PbSi4C3Ge2 (I-4m2)

This crystal was derived from SnSi4C3Ge2 (I-4m2; itself made from SiC by substitution) by replacing Sn by Pb.

Structure relaxed by PBEsol in the program VASP. Relaxed separately: the machine-learned potential MACE-MPA-0.

Computing times, on virtual CPUs of a shared server
Method | k-points | One run
PBEsol (VASP) | 9×9×9 | 5 min on 1 CPU
SCAN (VASP) | 9×9×9 | 2.5 min on 8 CPUs
MACE-MPA-0 | n/a | under 1 s on 1 CPU
One run is the wall time to compute the 10-atom cell from scratch, at fixed geometry with those k-points, plus any analysis of its bands, orbitals and charges, which differs between methods.

The density of states is a broadened average over interpolated bands, and can be 20% or more from the value at the Fermi level itself. The formation energy's elemental references include diamond-cubic C.

Method | Formation energy (eV/atom) | Volume per atom (Å³) | Bulk modulus (GPa) | Density of states at E_F (states/eV per atom)
PBEsol | 0.515 | 15.58 | n/a | 0.12
MACE-MPA-0 | 0.415 | 15.85 | 110 | n/a

It has no band gap in PBEsol, and the states at the Fermi level are mainly Ge p and Si p.

At 0 K, MACE-MPA-0 finds no imaginary vibration in a supercell of 40 atoms. In PBEsol it is unstable against its elements.

data_PbSi4C3Ge2
_symmetry_space_group_name_H-M 'I-4m2'
_symmetry_Int_Tables_number 119
_cell_length_a 3.48
_cell_length_b 3.48
_cell_length_c 25.721
_cell_angle_alpha 90
_cell_angle_beta 90
_cell_angle_gamma 90
loop_
_atom_site_label
_atom_site_fract_x
_atom_site_fract_y
_atom_site_fract_z
C1 0 0 0.3072
C2 0 0 0.5
Si1 0.5 0 0.1569
Si2 0 0.5 0.0382
Ge1 0 0 0.0973
Pb1 0 0.5 0.25